Crystal record: CaSn2Bi2 (R-3m)

The starting structure is a calculated one from the Alexandria database (agm002260498).

Method
The geometry is from r2SCAN (VASP, 450 eV cutoff) under symmetry constraints. Values from PBEsol (Quantum ESPRESSO) and the machine-learned potential PET-OMat-S follow a separate relaxation.

Computing times, on virtual CPUs of a shared AMD EPYC server
Method | k-points | One run
r2SCAN (VASP) | 10×10×10 | not given
r2SCAN (GPAW) | 10×10×10 | 24 min on 8 CPUs
PBEsol (Quantum ESPRESSO) | 10×10×10 | not given
HSE06 (VASP) | 10×10×10 | not given
PET-OMat-S | n/a | under 1 s on 1 CPU
One run is the wall time to compute the 5-atom cell from scratch, at fixed geometry with those k-points, plus any analysis of its bands, orbitals and charges, which differs between methods. HSE06 (VASP) takes its exact exchange from every second k-point along each axis.

The density of states is a broadened average over interpolated bands, and can be 20% or more from the value at the Fermi level itself.

Structure
The crystal is trigonal (R-3m). Its primitive cell in extended XYZ format, in Å:
5
Lattice="-4.54 0 0 2.27 -3.9317 0 2.27 1.3106 9.146" pbc="T T T"
Ca 0 0 0
Sn 0 0 5.612
Sn 0 -2.621 3.534
Bi -2.27 -1.311 1.985
Bi 2.27 -1.311 7.161

Stability
At 0 K, PET-OMat-S finds no imaginary vibration in a supercell of 20 atoms.

Properties
Formation energy (eV/atom): r2SCAN gives −0.312, PBEsol gives −0.302, PET-OMat-S gives −0.262
Volume per atom (Å³): r2SCAN gives 32.65, PBEsol gives 31.45, PET-OMat-S gives 33.39
Bulk modulus (GPa): PET-OMat-S gives 33
Density of states at E_F (states/eV per atom): r2SCAN gives 0.07, PBEsol gives 0.10

It has no band gap in r2SCAN. It has none in HSE06 either.